Crystal record: Al2Ga6Te3Se3S2 (Pm)

Al2Ga6Te3Se3S2 was derived from In8Te3Se3S2 (Pm; itself made from InSe by substitution) by replacing In by Ga, then replacing 25% of the Ga by Al in an ordered pattern.

Structure relaxed by r2SCAN+D3(BJ) in the program VASP. Also run on that structure: the hybrid HSE06@PBE (GPAW).

Computing times, on virtual CPUs of a shared server
Method | k-points | One run
r2SCAN+D3(BJ) (VASP) | 4×7×2 | not given
r2SCAN+D3(BJ) (GPAW) | 4×7×2 | 2.7 min on 8 CPUs
r2SCAN (GPAW) | 4×7×2 | 7 min on 2 CPUs
HSE06@PBE (GPAW) | 2×4×1 | 52 s on 4 CPUs
One run is the wall time to compute the 16-atom cell from scratch, at fixed geometry with those k-points, plus any analysis of its bands, orbitals and charges, which differs between methods.

Spin-orbit coupling is left out of the properties listed below, though the crystal holds Te. The formation energy's elemental references include the S8 molecule.

The crystal is monoclinic, Pm (No. 6), with a = 6.625 Å, b = 3.838 Å, c = 16.389 Å, β = 90.9°. Its sites are S 1a (0.183, 0, 0.1421), 1a (0.816, 0, 0.3649); Se 1b (0.324, 1/2, 0.6399), 1b (0.685, 1/2, 0.1511), 1a (0.830, 0, 0.6427); Ga 1b (0.986, 1/2, 0.5692), 1b (0.342, 1/2, 0.0809), 1a (0.495, 0, 0.5752), 1a (0.494, 0, 0.4269), 1a (0.843, 0, 0.9354), 1a (0.855, 0, 0.0839); Al 1b (0.971, 1/2, 0.4177), 1b (0.342, 1/2, 0.9297); Te 1a (0.171, 0, 0.8482), 1b (0.320, 1/2, 0.3418), 1b (0.675, 1/2, 0.8504).

Property | Method and value
Band gap (eV) | r2SCAN+D3(BJ) gives 1.23, HSE06@PBE gives 1.57
Formation energy (eV/atom) | r2SCAN+D3(BJ) gives −0.602
Volume per atom (Å³) | r2SCAN+D3(BJ) gives 26.04
Harmonic-mean hole mass (m_e) | r2SCAN+D3(BJ) gives 0.38

In r2SCAN+D3(BJ) the gap is indirect. PBE+D3(BJ) in the program GPAW disagrees on the band gap, giving 0.77 eV.

At 0 K, the machine-learned potential PET-OMAD-S+D3(BJ) finds no imaginary vibration in a supercell of 64 atoms.